Relaxed structures: ZrTiCo2

Biaxial strain was applied to ZrTiCo2 in the (111) plane. Positive strain is tensile. The atoms and the rest of the lattice relaxed, so that the only stress is the imposed one.

ZrTiCo2 (Fm-3m), spin-polarized, relaxed in PBEsol (VASP):
{"group": "Fm-3m", "cell": {"a": 6.085}, "sites": [["Co", "8c", 0.25, 0.25, 0.25], ["Ti", "4b", 0, 0, 0.5], ["Zr", "4a", 0, 0, 0]]}

ZrTiCo2 (Fm-3m), spin-polarized, relaxed in N12 (VASP):
{"group": "Fm-3m", "cell": {"a": 6.102}, "sites": [["Co", "8c", 0.25, 0.25, 0.25], ["Ti", "4b", 0, 0, 0.5], ["Zr", "4a", 0, 0, 0]]}

ZrTiCo2 (Fm-3m), -0.8% biaxial strain in the (111) plane, spin-polarized, relaxed in r2SCAN (VASP):
{"group": "R-3m", "cell": {"a": 4.357, "c": 10.835}, "sites": [["Co", "6c", 0, 0, 0.2491], ["Ti", "3b", 0, 0, 0.5], ["Zr", "3a", 0, 0, 0]]}

ZrTiCo2 (Fm-3m), -0.8% biaxial strain in the (111) plane, spin-polarized, relaxed in PBEsol (VASP):
{"group": "R-3m", "cell": {"a": 4.268, "c": 10.657}, "sites": [["Co", "6c", 0, 0, 0.248], ["Ti", "3b", 0, 0, 0.5], ["Zr", "3a", 0, 0, 0]]}

ZrTiCo2 (Fm-3m), -0.8% biaxial strain in the (111) plane, spin-polarized, relaxed in N12 (VASP):
{"group": "R-3m", "cell": {"a": 4.28, "c": 10.687}, "sites": [["Co", "6c", 0, 0, 0.2486], ["Ti", "3b", 0, 0, 0.5], ["Zr", "3a", 0, 0, 0]]}

ZrTiCo2 (Fm-3m), -1.6% biaxial strain in the (111) plane, spin-polarized, relaxed in r2SCAN (VASP):
{"group": "R-3m", "cell": {"a": 4.322, "c": 10.919}, "sites": [["Co", "6c", 0, 0, 0.2482], ["Ti", "3b", 0, 0, 0.5], ["Zr", "3a", 0, 0, 0]]}

ZrTiCo2 (Fm-3m), -1.6% biaxial strain in the (111) plane, spin-polarized, relaxed in PBEsol (VASP):
{"group": "R-3m", "cell": {"a": 4.234, "c": 10.798}, "sites": [["Co", "6c", 0, 0, 0.2449], ["Ti", "3b", 0, 0, 0.5], ["Zr", "3a", 0, 0, 0]]}

ZrTiCo2 (Fm-3m), -1.6% biaxial strain in the (111) plane, spin-polarized, relaxed in N12 (VASP):
{"group": "R-3m", "cell": {"a": 4.246, "c": 10.83}, "sites": [["Co", "6c", 0, 0, 0.2459], ["Ti", "3b", 0, 0, 0.5], ["Zr", "3a", 0, 0, 0]]}

ZrTiCo2 (Fm-3m), -2.4% biaxial strain in the (111) plane, spin-polarized, relaxed in r2SCAN (VASP):
{"group": "R-3m", "cell": {"a": 4.286, "c": 11.008}, "sites": [["Co", "6c", 0, 0, 0.2472], ["Ti", "3b", 0, 0, 0.5], ["Zr", "3a", 0, 0, 0]]}

ZrTiCo2 (Fm-3m), -2.4% biaxial strain in the (111) plane, spin-polarized, relaxed in PBEsol (VASP):
{"group": "R-3m", "cell": {"a": 4.199, "c": 10.971}, "sites": [["Co", "6c", 0, 0, 0.2411], ["Ti", "3b", 0, 0, 0.5], ["Zr", "3a", 0, 0, 0]]}

ZrTiCo2 (Fm-3m), -2.4% biaxial strain in the (111) plane, spin-polarized, relaxed in N12 (VASP):
{"group": "R-3m", "cell": {"a": 4.211, "c": 11.102}, "sites": [["Co", "6c", 0, 0, 0.2367], ["Ti", "3b", 0, 0, 0.5], ["Zr", "3a", 0, 0, 0]]}

ZrTiCo2 (Fm-3m), -2.4% biaxial strain in the (111) plane, other dimensions held, spin-polarized, relaxed in r2SCAN (VASP):
{"group": "R-3m", "cell": {"a": 4.286, "c": 10.758}, "sites": [["Co", "6c", 0, 0, 0.2487], ["Ti", "3b", 0, 0, 0.5], ["Zr", "3a", 0, 0, 0]]}

ZrTiCo2 (Fm-3m), -2.4% biaxial strain in the (111) plane, other dimensions held, spin-polarized, relaxed in PBEsol (VASP):
{"group": "R-3m", "cell": {"a": 4.199, "c": 10.539}, "sites": [["Co", "6c", 0, 0, 0.2474], ["Ti", "3b", 0, 0, 0.5], ["Zr", "3a", 0, 0, 0]]}

ZrTiCo2 (Fm-3m), -2.4% biaxial strain in the (111) plane, other dimensions held, spin-polarized, relaxed in N12 (VASP):
{"group": "R-3m", "cell": {"a": 4.211, "c": 10.569}, "sites": [["Co", "6c", 0, 0, 0.2476], ["Ti", "3b", 0, 0, 0.5], ["Zr", "3a", 0, 0, 0]]}
